Tetragonal LaIrFeB2 from first principles

This crystal was built from ScIrCoB2 (I-4m2) by replacing Co by Fe, then replacing Sc by La.

How was it computed?
Our DFT code relaxed the cell in r2SCAN, with our DFT code's soft PAW datasets, plane waves to 500 eV, Gaussian smearing of 0.1 eV. A copy was also relaxed with the hybrid HSE06 (our DFT code), PBEsol (VASP) and the machine-learned potential MACE-MPA-0.

Computing times, on virtual CPUs of a shared AMD EPYC server
Method | k-points | One run
r2SCAN (our DFT code) | 10×10×10 | 70 s on 1 CPU
r2SCAN (VASP) | 10×10×10 | not given
PBEsol (VASP) | 10×10×10 | not given
MVS (VASP) | 10×10×10 | not given
r2SCAN+rVV10 (our DFT code) | 10×10×10 | 42 s on 1 CPU
HSE06 (our DFT code) | 8×8×8 | 58 s on 4 CPUs
HISS (our DFT code) | 8×8×8 | 46 s on 4 CPUs
RPA@PBEsol (VASP) | n/a | not given
MACE-MPA-0 | n/a | under 1 s on 1 CPU
PBEsol+DMFT (w2dynamics) | 14×14×14 | not given
One run is the wall time to compute the 5-atom cell from scratch, at fixed geometry with those k-points, plus any analysis of its bands, orbitals and charges, which differs between methods. The RPA's time for a cell covers about twenty starts of its program, on the primitive cell and several k-meshes, which count as one run. DMFT's k-points and times are for primitive cells, which can have fewer atoms, and one run covers its bands and all the iterations of its loop.

The properties listed below are for a state with no moment on Fe. HSE06 tends to make a metal's bands too wide and its moments too large, so a GGA is often nearer to measurement. The density of states is a broadened average over interpolated bands, and can be 20% or more from the value at the Fermi level itself.

Where are the atoms?
The crystal is tetragonal (I-4m2). Its primitive cell in extended XYZ format, in Å:
5
Lattice="-3.8119 0 0 0 3.8119 0 1.9059 -1.9059 -5.092" pbc="T T T"
B -1.906 1.906 -1.759
B 0 0 -3.333
La 0 0 0
Fe 0 1.906 -2.546
Ir -1.906 0 -2.546

What does the calculation predict?
Property | Method and value
Formation energy (eV/atom) | r2SCAN gives −0.489, HSE06 gives −0.348, PBEsol gives −0.537, MACE-MPA-0 gives −0.512
Volume per atom (Å³) | r2SCAN gives 14.80, HSE06 gives 14.73, PBEsol gives 14.37, MACE-MPA-0 gives 14.65
Bulk modulus (GPa) | MACE-MPA-0 gives 108
Density of states at E_F (states/eV per atom) | r2SCAN gives 0.37, HSE06 gives 0.19, PBEsol gives 0.46

It has no band gap in r2SCAN. It has none in HSE06 or HISS either. Dynamical mean-field theory (PBEsol+DMFT in w2dynamics; U = 6.6 eV and J = 0.82 eV on Fe d; no 4f states) describes the paramagnet at 600 K. Such results depend on U and J. The paramagnet is a Fermi liquid. It has a mass enhancement of 1.2 and no large unscreened d moment.

What is known of its stability?
At 0 K, HSE06 finds no imaginary vibration at the zone centre. The RPA's numerical error is about 5 meV per atom in a crystal with a clear gap and 15 in one without (40 in a magnetic metal), or at times three times that, so it doesn't resolve smaller differences. Its formation energies count from magnetic elements whose own energies can be 0.1 to 0.2 eV per atom off. In RPA@PBEsol (VASP), at the r2SCAN geometry and so with some strain energy, this crystal's formation energy from the elements is −0.474 eV/atom.